Trigonal TaNb2W4Cu from first principles

This crystal was built from TaNb2W4Mo (R-3m; itself made from TaW3 by substitution) by replacing Mo by Cu.

How was it computed?
r2SCAN: meta-GGA DFT, gave the structure
HSE12s: hybrid DFT, relaxed for itself
PBEsol: plane-wave DFT, relaxed for itself
MACE-MPA-0: machine-learned potential, relaxed for itself

Computing times, on virtual CPUs of a shared AMD EPYC server
Method | k-points | One run
r2SCAN | 10×10×10 | 1.8 min on 1 CPU
PBEsol | 10×10×10 | 65 s on 1 CPU
r2SCAN (second run) | 10×10×10 | 62 s on 1 CPU
HSE12s | 8×8×8 | 47 s on 12 CPUs
MACE-MPA-0 | n/a | under 1 s on 1 CPU
One run is the wall time to compute the 8-atom cell from scratch, at fixed geometry with those k-points, plus any analysis of its bands, orbitals and charges, which differs between methods.

HSE12s tends to make a metal's bands too wide and its moments too large, so a GGA is often nearer to measurement. HSE12s is a refit of the screened hybrid HSE06, with more exact exchange of half the range. The density of states is a broadened average over interpolated bands, and can be 20% or more from the value at the Fermi level itself.

Where are the atoms?
The crystal is trigonal, R-3m (No. 166, hexagonal axes), with a = 4.496 Å, c = 22.178 Å. Its sites are Nb 6c (0, 0, 0.3770); Cu 3b (0, 0, 1/2); Ta 3a (0, 0, 0); W 6c (0, 0, 0.1256), 6c (0, 0, 0.2446).

What does the calculation predict?
Property | r2SCAN | HSE12s | PBEsol | MACE-MPA-0
Formation energy (eV/atom) | 0.123 | n/a | 0.111 | 0.084
Volume per atom (Å³) | 16.18 | 16.08 | 15.90 | 16.41
Bulk modulus (GPa) | 241 | n/a | 247 | 257
Density of states at E_F (states/eV per atom) | 0.56 | 0.47 | 0.57 | n/a
Shear modulus (GPa) | 87 | n/a | 89 | 70
Debye temperature from elasticity (K) | 319 | n/a | 321 | 288
Highest phonon at Γ (cm⁻¹) | n/a | n/a | 232 | 219

It has no band gap in r2SCAN, and the states at the Fermi level are mainly W d and Nb d. It has none in HSE12s either.

What is known of its stability?
At 0 K, PBEsol finds no imaginary vibration at the zone centre. In r2SCAN it is unstable against its elements.